Relaxed structures: MgO

One point defect at a time was put into MgO: O vacancy; Mg vacancy. The perfect cell has 32 atoms. Its lattice was held, and the atoms relaxed.

A neutral O vacancy in MgO (P42/mnm), 32-atom cell, relaxed in PBEsol (VASP):
{"group": "Imm2", "cell": {"a": 7.786, "b": 13.099, "c": 7.786}, "sites": [["Mg", "4c", 0.1799, 0.5, 0.9977], ["Mg", "4c", 0.1844, 0, 0.9989], ["Mg", "4d", 0, 0.1236, 0.3213], ["Mg", "4d", 0, 0.125, 0.6819], ["Mg", "4d", 0, 0.3747, 0.3179], ["Mg", "4d", 0, 0.3748, 0.6786], ["Mg", "8e", 0.1795, 0.2498, 0.0003], ["O", "2a", 0, 0, 0.8228], ["O", "2b", 0, 0.5, 0.1816], ["O", "2b", 0, 0.5, 0.8148], ["O", "4d", 0, 0.2487, 0.1838], ["O", "4d", 0, 0.2506, 0.8171], ["O", "8e", 0.1824, 0.3746, 0.4979], ["O", "8e", 0.1831, 0.1251, 0.5025]]}

A neutral Mg vacancy in MgO (P42/mnm), 32-atom cell, spin-polarized, relaxed in PBEsol (VASP):
{"group": "Imm2", "cell": {"a": 7.786, "b": 13.099, "c": 7.786}, "sites": [["Mg", "2a", 0, 0, 0.8205], ["Mg", "2b", 0, 0.5, 0.189], ["Mg", "2b", 0, 0.5, 0.8255], ["Mg", "4d", 0, 0.2497, 0.8206], ["Mg", "4d", 0, 0.251, 0.1758], ["Mg", "8e", 0.179, 0.3722, 0.5039], ["Mg", "8e", 0.1823, 0.1229, 0.5018], ["O", "4c", 0.18, 0.5, 0.0064], ["O", "4c", 0.2044, 0, 0.9634], ["O", "4d", 0, 0.1258, 0.6819], ["O", "4d", 0, 0.1349, 0.327], ["O", "4d", 0, 0.3724, 0.3199], ["O", "4d", 0, 0.3754, 0.6867], ["O", "8e", 0.1828, 0.2512, 0.9999]]}
